Y3HfZn4 (P4/mmm)

This crystal was derived from Sc3HfZn4 (P4/mmm) by replacing Sc by Y.

r2SCAN: meta-GGA DFT, gave the structure
HSE06: hybrid DFT, relaxed for itself

Computing times, on virtual CPUs of a shared AMD EPYC server
Method | k-points | One run
r2SCAN | 11×11×3 | 52 s on 1 CPU
r2SCAN+SOC | 11×11×3 | 85 s on 2 CPUs
HSE06 | 10×10×3 | 66 s on 8 CPUs
One run is the wall time to compute the 8-atom cell from scratch, at fixed geometry with those k-points, plus any analysis of its bands, orbitals and charges, which differs between methods.

The resistivity is only the part that phonons cause in a perfect, ordered crystal, by the Boltzmann equation with harmonic phonons and no thermal expansion. In tests, half of 74 compounds measured 1.1 to 2 times r2SCAN's value, or 1.2 to 2.1 times PBEsol's, in part from their defects. A quarter measured more, carbides often several times as much, and a few about a third less than was computed. Spin-orbit coupling is left out, and can matter with Hf: in tests with Ta, W, Re, Ir and Pt, leaving it out put the resistivity 4 to 36% low. With a mean free path under about 3 nm a real metal's resistivity begins to saturate. That is left out, and may be why PBEsol puts titanium's and vanadium's about 25% high. Vanadium's is 60% high in r2SCAN, which makes its coupling too strong. The mean over directions is the inverse of the mean conductivity, and is near a polycrystal's value. HSE06 tends to make a metal's bands too wide and its moments too large, so a GGA is often nearer to measurement.

data_Y3HfZn4
_symmetry_space_group_name_H-M 'P4/mmm'
_symmetry_Int_Tables_number 123
_cell_length_a 3.474
_cell_length_b 3.474
_cell_length_c 14.074
_cell_angle_alpha 90
_cell_angle_beta 90
_cell_angle_gamma 90
loop_
_atom_site_label
_atom_site_fract_x
_atom_site_fract_y
_atom_site_fract_z
Y1 0 0 0
Y2 0 0 0.2596
Zn1 0.5 0.5 0.1304
Zn2 0.5 0.5 0.3953
Hf1 0 0 0.5

Formation energy (eV/atom): r2SCAN gives −0.332, HSE06 gives −0.320
Volume per atom (Å³): r2SCAN gives 21.23, HSE06 gives 21.66
Resistivity from phonons at 300 K (mean over directions), in μΩ cm: r2SCAN gives 65.8

It has no band gap in r2SCAN. It has none in HSE06 either. PBEsol in a DFT program disagrees on the resistivity from phonons at 300 K (mean over directions), giving 90.9 μΩ cm.

At 0 K, r2SCAN finds no imaginary vibration in a supercell of 256 atoms.